Relaxed structures: BaSnF6

In BaSnF6, every Sn atom was replaced by Hf or Pb. Each began in the structure of BaSnF6, and the atoms and the lattice relaxed within its symmetry.

BaSnF6 (R-3m), relaxed in r2SCAN+D3(BJ)-ATM (our DFT code):
{"group": "R-3m", "cell": {"a": 7.496, "c": 7.396}, "sites": [["Ba", "3a", 0, 0, 0], ["F", "18h", 0.0948, 0.5474, 0.3314], ["Sn", "3b", 0, 0, 0.5]]}

BaHfF6 (R-3m), relaxed in PBEsol (our DFT code):
{"group": "R-3m", "cell": {"a": 7.509, "c": 7.494}, "sites": [["Ba", "3a", 0, 0, 0], ["F", "18h", 0.0917, 0.5458, 0.3315], ["Hf", "3b", 0, 0, 0.5]]}

BaHfF6 (R-3m), relaxed in LDA (GPAW):
{"group": "R-3m", "cell": {"a": 7.375, "c": 7.34}, "sites": [["Ba", "3a", 0, 0, 0], ["F", "18h", 0.09, 0.545, 0.3343], ["Hf", "3b", 0, 0, 0.5]]}

BaHfF6 (R-3m), relaxed in r2SCAN+D3(BJ)-ATM (our DFT code):
{"group": "R-3m", "cell": {"a": 7.516, "c": 7.502}, "sites": [["Ba", "3a", 0, 0, 0], ["F", "18h", 0.0921, 0.546, 0.3315], ["Hf", "3b", 0, 0, 0.5]]}

BaPbF6 (R-3m), relaxed in LDA (GPAW):
{"group": "R-3m", "cell": {"a": 7.432, "c": 7.422}, "sites": [["Ba", "3a", 0, 0, 0], ["F", "18h", 0.0889, 0.5445, 0.3448], ["Pb", "3b", 0, 0, 0.5]]}

BaPbF6 (R-3m), held on the lattice of BaSnF6, relaxed in r2SCAN (our DFT code):
{"group": "R-3m", "cell": {"a": 7.518, "c": 7.418}, "sites": [["Ba", "3a", 0, 0, 0], ["F", "18h", 0.0888, 0.5444, 0.3435], ["Pb", "3b", 0, 0, 0.5]]}

BaPbF6 (R-3m), held on the lattice of BaSnF6, relaxed in PBEsol (our DFT code):
{"group": "R-3m", "cell": {"a": 7.507, "c": 7.388}, "sites": [["Ba", "3a", 0, 0, 0], ["F", "18h", 0.0883, 0.5442, 0.3456], ["Pb", "3b", 0, 0, 0.5]]}

BaPbF6 (R-3m), held on the lattice of BaSnF6, relaxed in LDA (GPAW):
{"group": "R-3m", "cell": {"a": 7.352, "c": 7.246}, "sites": [["Ba", "3a", 0, 0, 0], ["F", "18h", 0.0867, 0.5434, 0.3471], ["Pb", "3b", 0, 0, 0.5]]}
